Magnetic moments of Rb2Ag3CrO4 (Ibam)

The starting structure is that of Cs2Li3GaO4 (Ibam), with Ga replaced by Cr, Cs replaced by Rb, and Li replaced by Ag.

Method
VASP relaxed the atoms and the lattice in PBE+U, with PBE PAW potentials (O, Cr_pv, Rb_sv, Ag), a 520 eV cutoff, Gaussian smearing of 0.05 eV, U = 3.7 eV on Cr d and 4×4×4 k-points along the computed cell's own vectors. r2SCAN was run once at that geometry, with no U, from the same starting spins. Its potential for Cr has the 3p shell in the core. The spins are collinear and spin–orbit coupling is left out, so no moment has an orbital part. An atom's moment is the part within a sphere round it, so the atoms' moments needn't add up to the cell's. In a test, such moments on V to Ni lay typically 0.2 to 0.4 μB from measured ordered moments. In a test, a search of spin orders like the one below ended with antiparallel spins for three in four known antiferromagnets, and with parallel ones for seven in eight ferromagnets.

Computing times, on virtual CPUs of a shared Intel Xeon server
Method | k-points | Work | Runs | Total CPU time
PBE+U (VASP) | 4×4×4 | 1 cell of 20 atoms, relaxed | 5 | 5 h
r2SCAN (VASP) | 4×4×4 | 1 cell of 20 atoms, fixed geometry | 1 | 2.2 h
A total includes any relaxation, mostly from another method's geometry, and further runs for band edges, spin states, other properties or references, whose cells and meshes can differ.

A machine-learned potential finds that the relaxed structure, once disturbed, distorts and gains about 145 meV per atom or more. In a metal, r2SCAN tends to overstate moments. The PBE+U formation energy is against the pure elements, each relaxed by the same method but with no U on Cr. It includes the fitted corrections of Wang et al. (2021) that the Materials Project uses: −0.687 eV for each O and −1.999 eV for each Cr. In a test on known compounds, such values lay typically 0.05 eV per atom from measured enthalpies, and over 0.18 in one case of ten. It doesn't show whether the crystal is stable against other compounds.

Results
Net spin moment of the 20-atom cell: PBE+U gives 3.93 μB, r2SCAN gives 3.80 μB
Formation energy: PBE+U gives −1.016 eV/atom
Volume: PBE+U gives 20.67 Å³ per atom

In PBE+U the state given has parallel spins, and no gap or one of under 0.1 eV. Its spins started with sizes of 4 μB on Cr. The crystal was first relaxed from a start with parallel spins, and one other pattern of signs was then tried at that geometry. The first state is the one given. The other had antiparallel spins that cancel, and lay 5 meV per atom of Cr above it. So small a difference leaves the true order open. The relaxation kept the symmetry of the atoms and their starting spins. Any distortions of under 0.02 Å were then averaged out.

Structure
The crystal is orthorhombic (Ibam). Its 20-atom cell in POSCAR format:
Rb2Ag3CrO4
1.0
-2.8919 5.7529 6.2117
2.8919 -5.7529 6.2117
2.8919 5.7529 -6.2117
O Cr Rb Ag
8 2 4 6
Direct
0.0693 0.9871 0.7379
0.2508 0.5129 0.0822
0.7492 0.4871 0.9178
0.5693 0.8314 0.0822
0.9307 0.0129 0.2621
0.7508 0.6686 0.7379
0.4307 0.1686 0.9178
0.2492 0.3314 0.2621
0.75 0.75 0
0.25 0.25 0
0.3875 0.2806 0.6682
0.6125 0.7194 0.3318
0.8875 0.2194 0.1069
0.1125 0.7806 0.8931
0.491 0.75 0.741
0.991 0.25 0.741
0.009 0.75 0.259
0.25 0.75 0.5
0.509 0.25 0.259
0.75 0.25 0.5

Spin moments in μB, in the same order of atoms:
PBE+U: −0.03 −0.03 −0.03 −0.03 −0.03 −0.03 −0.03 −0.03 2.03 2.03 0.00 0.00 0.00 0.00 0.01 0.01 0.01 0.00 0.01 0.00
r2SCAN: −0.01 −0.01 −0.01 −0.01 −0.01 −0.01 −0.01 −0.01 1.86 1.86 0.00 0.00 0.00 0.00 0.01 0.01 0.01 0.01 0.01 0.01